Crystal record: Ti2V2SiGe3 (Fmm2)

Ti2V2SiGe3 was built from TiVGe2 (Pmm2; itself made from TiSi by substitution) by replacing 25% of the Ge by Si in an ordered pattern.

PBEsol: plane-wave DFT (VASP), gave the structure
PET-OMat-S: machine-learned potential, relaxed for itself

Computing times, on virtual CPUs of a shared server
Method | k-points | One run
PBEsol (VASP) | 8×8×8 | 4.5 min on 2 CPUs
TPSS (VASP) | 8×8×8 | 3.4 min on 12 CPUs
PET-OMat-S | n/a | under 1 s on 1 CPU
One run is the wall time to compute the 8-atom cell from scratch, at fixed geometry with those k-points, plus any analysis of its bands, orbitals and charges, which differs between methods.

The density of states is a broadened average over interpolated bands, and can be 20% or more from the value at the Fermi level itself.

Formation energy (eV/atom): PBEsol gives −0.392, PET-OMat-S gives −0.317
Volume per atom (Å³): PBEsol gives 14.54, PET-OMat-S gives 15.10
Bulk modulus (GPa): PET-OMat-S gives 134
Density of states within 0.4 eV of E_F (states/eV per atom): PBEsol gives 0.69

It has no band gap in PBEsol, and the states at the Fermi level are mainly V d and Ti d.

At 0 K, PET-OMat-S finds no imaginary vibration in a supercell of 64 atoms. Its PBEsol energy of mixing from TiVGe2 and TiVSi2 in the Pmm2 structure is +6 meV/atom.

data_Ti2V2SiGe3
_symmetry_space_group_name_H-M 'Fmm2'
_symmetry_Int_Tables_number 42
_cell_length_a 5.751
_cell_length_b 8.144
_cell_length_c 9.936
_cell_angle_alpha 90
_cell_angle_beta 90
_cell_angle_gamma 90
loop_
_atom_site_label
_atom_site_fract_x
_atom_site_fract_y
_atom_site_fract_z
Ti1 0 0.247 0.2682
V1 0.25 0.25 0.0144
Si1 0 0 0.4394
Ge1 0 0 0.9353
Ge2 0.2531 0 0.1785